Relaxed structures: Sc4NiIn3

One point defect at a time was put into Sc4NiIn3: Sc vacancy (13-fold site); Sc-on-In antisite (site 2 of 2). The perfect cell has 32 atoms. Its lattice was held, and the atoms relaxed.

Sc4NiIn3 (P4/mmm), spin-polarized, relaxed in r2SCAN:
{"group": "P4/mmm", "cell": {"a": 3.196, "c": 16.188}, "sites": [["In", "1d", 0.5, 0.5, 0.5], ["In", "2h", 0.5, 0.5, 0.2311], ["Ni", "1c", 0.5, 0.5, 0], ["Sc", "2g", 0, 0, 0.0936], ["Sc", "2g", 0, 0, 0.3648]]}

Sc4NiIn3 (P4/mmm), spin-polarized, relaxed in PBEsol:
{"group": "P4/mmm", "cell": {"a": 3.182, "c": 15.839}, "sites": [["In", "1d", 0.5, 0.5, 0.5], ["In", "2h", 0.5, 0.5, 0.2316], ["Ni", "1c", 0.5, 0.5, 0], ["Sc", "2g", 0, 0, 0.0945], ["Sc", "2g", 0, 0, 0.3651]]}

A neutral Sc vacancy (13-fold site) in Sc4NiIn3 (P4/mmm), 32-atom cell, spin-polarized, relaxed in r2SCAN:
{"group": "I4mm", "cell": {"a": 6.392, "c": 32.376}, "sites": [["In", "8c", 0.239, 0.239, 0.8852], ["In", "8c", 0.2437, 0.2437, 0.1139], ["In", "8c", 0.2484, 0.2484, 0.2497], ["Ni", "8c", 0.2141, 0.2141, 0.4973], ["Sc", "2a", 0, 0, 0.1824], ["Sc", "2a", 0, 0, 0.3193], ["Sc", "2a", 0, 0, 0.4468], ["Sc", "2a", 0, 0, 0.5505], ["Sc", "2a", 0, 0, 0.6821], ["Sc", "2a", 0, 0, 0.8155], ["Sc", "2a", 0, 0, 0.9786], ["Sc", "4b", 0, 0.5, 0.0454], ["Sc", "4b", 0, 0.5, 0.1807], ["Sc", "4b", 0, 0.5, 0.3183], ["Sc", "4b", 0, 0.5, 0.4518]]}

A neutral Sc vacancy (13-fold site) in Sc4NiIn3 (P4/mmm), 32-atom cell, spin-polarized, relaxed in PBEsol:
{"group": "I4mm", "cell": {"a": 6.363, "c": 31.678}, "sites": [["In", "8c", 0.2378, 0.2378, 0.8851], ["In", "8c", 0.2412, 0.2412, 0.1135], ["In", "8c", 0.2487, 0.2487, 0.2495], ["Ni", "8c", 0.2135, 0.2135, 0.4976], ["Sc", "2a", 0, 0, 0.1828], ["Sc", "2a", 0, 0, 0.3191], ["Sc", "2a", 0, 0, 0.4459], ["Sc", "2a", 0, 0, 0.5512], ["Sc", "2a", 0, 0, 0.6814], ["Sc", "2a", 0, 0, 0.8149], ["Sc", "2a", 0, 0, 0.9827], ["Sc", "4b", 0, 0.5, 0.0456], ["Sc", "4b", 0, 0.5, 0.1805], ["Sc", "4b", 0, 0.5, 0.3179], ["Sc", "4b", 0, 0.5, 0.4515]]}

A neutral Sc-on-In antisite (site 2 of 2) in Sc4NiIn3 (P4/mmm), 32-atom cell, spin-polarized, relaxed in r2SCAN:
{"group": "I4mm", "cell": {"a": 6.392, "c": 32.376}, "sites": [["In", "2a", 0, 0, 0.0012], ["In", "2a", 0, 0, 0.1332], ["In", "2a", 0, 0, 0.5002], ["In", "2a", 0, 0, 0.6358], ["In", "2a", 0, 0, 0.8665], ["In", "4b", 0, 0.5, 0.0008], ["In", "4b", 0, 0.5, 0.1343], ["In", "4b", 0, 0.5, 0.366], ["Ni", "2a", 0, 0, 0.2603], ["Ni", "2a", 0, 0, 0.7407], ["Ni", "4b", 0, 0.5, 0.2472], ["Sc", "2a", 0, 0, 0.3655], ["Sc", "8c", 0.245, 0.245, 0.2022], ["Sc", "8c", 0.246, 0.246, 0.7961], ["Sc", "8c", 0.2477, 0.2477, 0.9338], ["Sc", "8c", 0.2497, 0.2497, 0.5679]]}

A neutral Sc-on-In antisite (site 2 of 2) in Sc4NiIn3 (P4/mmm), 32-atom cell, spin-polarized, relaxed in PBEsol:
{"group": "I4mm", "cell": {"a": 6.363, "c": 31.678}, "sites": [["In", "2a", 0, 0, 0.0015], ["In", "2a", 0, 0, 0.1328], ["In", "2a", 0, 0, 0.5005], ["In", "2a", 0, 0, 0.6358], ["In", "2a", 0, 0, 0.8667], ["In", "4b", 0, 0.5, 0.0009], ["In", "4b", 0, 0.5, 0.134], ["In", "4b", 0, 0.5, 0.3664], ["Ni", "2a", 0, 0, 0.2602], ["Ni", "2a", 0, 0, 0.7399], ["Ni", "4b", 0, 0.5, 0.247], ["Sc", "2a", 0, 0, 0.3654], ["Sc", "8c", 0.245, 0.245, 0.2016], ["Sc", "8c", 0.2458, 0.2458, 0.7965], ["Sc", "8c", 0.2478, 0.2478, 0.9343], ["Sc", "8c", 0.2491, 0.2491, 0.5678]]}
